Computed properties of K3BBi2 (C2/c)

K3BBi2 was built from K3BAs2 (C2/c) by replacing As by Bi.

We optimised the atoms and lattice with plane-wave HSE06 in VASP, keeping the symmetry. We then ran rSCAN (VASP) on the result. For comparison we relaxed it with r2SCAN (VASP) and the machine-learned potential PET-MAD-S 1.6.

Computing times, on virtual CPUs of a shared Intel Xeon server
Method | k-points | One run
HSE06 (VASP) | 3×3×2 | 11 min on 16 CPUs
r2SCAN (VASP) | 4×4×3 | 5 min on 4 CPUs
rSCAN (VASP) | 4×4×3 | 6.6 min on 2 CPUs
TASK (VASP) | 4×4×3 | 21 min on 4 CPUs
HSE12 (VASP) | 2×2×2 | 2.7 min on 12 CPUs
PET-MAD-S 1.6 | n/a | under 1 s on 1 CPU
One run is the wall time to compute the 12-atom cell from scratch, at fixed geometry with those k-points, plus any analysis of its bands, orbitals and charges, which differs between methods. Semilocal runs correct the energies, forces and stresses of HSE06 (VASP) for a coarse k-mesh, and a single run's time leaves them out.

Spin-orbit coupling is left out of the properties listed below, though the crystal holds Bi. The HSE06 k-mesh is coarse, which can put its gap about 0.05 eV off.

Property | HSE06 | r2SCAN | PET-MAD-S 1.6 | rSCAN
Band gap (eV) | 1.20 | 1.17 | n/a | 1.06
Formation energy (eV/atom) | −0.086 | −0.178 | −0.195 | n/a
Volume per atom (Å³) | 39.43 | 38.75 | 38.85 | n/a
Bulk modulus (GPa) | n/a | n/a | 13 | n/a
Harmonic-mean electron mass (m_e) | 0.407 | n/a | n/a | 0.499
Harmonic-mean hole mass (m_e) | 0.54 | 0.58 | n/a | 0.57

In HSE06 the gap is indirect; the conduction edge is mainly Bi s and K s. TASK in the program VASP disagrees on the band gap, giving 2.13 eV. Local-orbital WC in the program SIESTA disagrees on the band gap, giving 0.69 eV.

At 0 K, PET-MAD-S 1.6 finds no imaginary vibration in a supercell of 48 atoms.

data_K3BBi2
_symmetry_space_group_name_H-M 'C2/c'
_symmetry_Int_Tables_number 15
_cell_length_a 10.583
_cell_length_b 9.832
_cell_length_c 9.776
_cell_angle_alpha 90
_cell_angle_beta 111.54
_cell_angle_gamma 90
loop_
_atom_site_label
_atom_site_fract_x
_atom_site_fract_y
_atom_site_fract_z
B1 0 0.2152 0.25
K1 0 0.1235 0.75
K2 0.3112 0.0621 0.5231
Bi1 0.1455 0.2217 0.1425